Relaxed structures: W3Mo2

Films of W3Mo2 with (010) faces were cut to different thicknesses. Each has the bulk's composition, and bare surfaces. Indices refer to the conventional cell of the ordered crystal (Fmmm). On the cubic axes of the simpler crystal in which Mo and W aren't told apart, (010) is of the type {110}. The in-plane lattice was held at the bulk's, and all atoms relaxed.

W3Mo2 (Fmmm), relaxed in PBE (Quantum ESPRESSO):
{"group": "Fmmm", "cell": {"a": 3.172, "b": 4.486, "c": 22.455}, "sites": [["Mo", "8i", 0, 0, 0.2004], ["W", "4a", 0, 0, 0], ["W", "8i", 0, 0, 0.3995]]}

The (010) surface of W3Mo2 (Fmmm), 4.5 Å film, relaxed in PBE (Quantum ESPRESSO):
10
Lattice="11.339 0.0009 0 -0.4439 3.1408 0 0 0 15.2474" pbc="T T F"
W -0.222 1.57 6.543
W 2.169 0.307 6.586
Mo 6.705 0.948 6.649
Mo 4.19 2.194 6.649
W 8.726 2.835 6.586
Mo 4.412 0.624 8.599
Mo 6.483 2.518 8.599
W 0 0 8.704
W 8.948 1.265 8.661
W 1.947 1.877 8.661

The (010) surface of W3Mo2 (Fmmm), 6.7 Å film, relaxed in PBE (Quantum ESPRESSO):
15
Lattice="11.339 0.0009 0 -0.4439 3.1408 0 0 0 17.4949" pbc="T T F"
W 2.232 0.315 6.573
Mo 6.67 0.943 6.594
W -0.222 1.57 6.57
Mo 4.225 2.199 6.594
W 8.663 2.826 6.573
W 0 0 8.747
Mo 4.45 0.629 8.747
W 8.887 1.256 8.747
W 2.008 1.886 8.747
Mo 6.445 2.513 8.747
W 2.232 0.315 10.922
Mo 6.67 0.943 10.901
W -0.222 1.57 10.925
Mo 4.225 2.199 10.901
W 8.663 2.826 10.922

The (010) surface of W3Mo2 (Fmmm), 9.0 Å film, relaxed in PBE (Quantum ESPRESSO):
20
Lattice="11.339 0.0009 0 -0.4439 3.1408 0 0 0 19.7423" pbc="T T F"
W 2.226 0.315 6.573
Mo 6.678 0.944 6.593
W -0.222 1.57 6.563
Mo 4.217 2.198 6.593
W 8.67 2.827 6.573
W 0 0 8.741
Mo 4.452 0.629 8.741
W 8.886 1.256 8.744
W 2.009 1.886 8.744
Mo 6.444 2.513 8.741
W 2.231 0.315 10.998
Mo 6.666 0.942 11.002
W -0.222 1.57 11.002
Mo 4.23 2.2 11.002
W 8.664 2.826 10.998
Mo 4.439 0.627 13.15
Mo 6.456 2.514 13.15
W 0 0 13.179
W 8.891 1.257 13.17
W 2.004 1.885 13.17
